Crystal record: La2SSe2 (Immm)

La2SSe2 was derived from Sc2SSe2 (Immm) by replacing Sc by La.

Method
Structure relaxed by r2SCAN in the program VASP. Also run on that structure: the hybrid HSE06 (VASP). Relaxed separately: PBEsol (VASP).

Computing times, on virtual CPUs of a shared AMD EPYC server
Method | k-points | One run
r2SCAN (VASP) | 7×7×7 | 5.4 min on 1 CPU
PBEsol (VASP) | 7×7×7 | 1.8 min on 1 CPU
HSE06 (VASP) | 4×4×4 | 2.1 min on 16 CPUs
M06-SX (VASP) | 4×4×4 | 2.9 min on 16 CPUs
One run is the wall time to compute the 5-atom cell from scratch, at fixed geometry with those k-points, plus any analysis of its bands, orbitals and charges, which differs between methods.

The formation energy's elemental references include the S8 molecule. For the thermal conductivity, force constants were fitted to randomly displaced supercells, with k-meshes of their own, for the phonons' Boltzmann equation with three-phonon, four-phonon and isotope scattering. The crystal is perfect, ordered and at its 0 K volume, and conduction and scattering by electrons are left out. With r2SCAN or PBEsol, half of about 90 measured crystals came within a fifth and nine in ten within a factor of 2, not counting the softest and most anharmonic, for which no value is given. Where no program gave Born charges under r2SCAN, PBEsol's were used, which in eleven tests changed a value by up to 4%. A random alloy can conduct several times less than an ordered one, and tens of times less if its masses differ widely. A learned potential lacks long-range dipole forces, and is typically 10 to 25% from DFT.

Structure
The crystal is orthorhombic (Immm). Its primitive cell in extended XYZ format, in Å:
5
Lattice="-4.2676 0 0 0 5.894 0 2.1338 -2.947 -6.7143" pbc="T T T"
S -2.134 0 0
La -2.134 2.947 -4.672
La 0 0 -2.042
Se 0 2.947 -2.579
Se -2.134 0 -4.135

Stability
At 0 K, r2SCAN finds no imaginary vibration at the zone centre.

Properties
Property | r2SCAN | HSE06 | PBEsol
Band gap (eV) | 1.98 | 2.39 | 1.46
Formation energy (eV/atom) | −2.322 | n/a | −1.971
Volume per atom (Å³) | 33.78 | n/a | 32.62
Mean lattice thermal conductivity at 300 K (W/(m K)) | 4.81 | n/a | 4.64

In r2SCAN the gap is direct; the valence edge is mainly Se p; the conduction edge is mainly La d.